Relaxed structures: Zn4SSe2Te

In Zn4SSe2Te, a fraction x of the Zn atoms was replaced by Cd. Every composition used one cell of 8 atoms with 4 of these sites, and the atoms and the lattice relaxed.

Zn4SSe2Te (I-4), relaxed in PBEsol:
{"group": "I-4", "cell": {"a": 5.677, "c": 11.324}, "sites": [["S", "2a", 0, 0, 0], ["Se", "2b", 0, 0, 0.5], ["Se", "2c", 0, 0.5, 0.25], ["Te", "2d", 0, 0.5, 0.75], ["Zn", "8g", 0.2297, 0.7473, 0.1171]]}

ZnCd3SSe2Te (P1), relaxed in r2SCAN:
8
Lattice="-3.0147 3.0457 6.0382 3.0305 -2.9926 6.0195 3.0384 3.0164 -6.0116" pbc="T T T"
Cd 1.559 1.408 -1.401
Se 2.957 3.125 0.081
S 0.102 5.976 0.095
Zn 1.415 4.543 1.422
Te 2.947 -0.064 2.947
Se 0.096 3.127 2.944
Cd 1.524 1.653 4.627
Cd 1.632 -1.456 7.467

Cd4SSe2Te (I-4), relaxed in r2SCAN:
{"group": "I-4", "cell": {"a": 6.18, "c": 12.32}, "sites": [["Cd", "8g", 0.2319, 0.7466, 0.1175], ["S", "2a", 0, 0, 0], ["Se", "2b", 0, 0, 0.5], ["Se", "2c", 0, 0.5, 0.25], ["Te", "2d", 0, 0.5, 0.75]]}
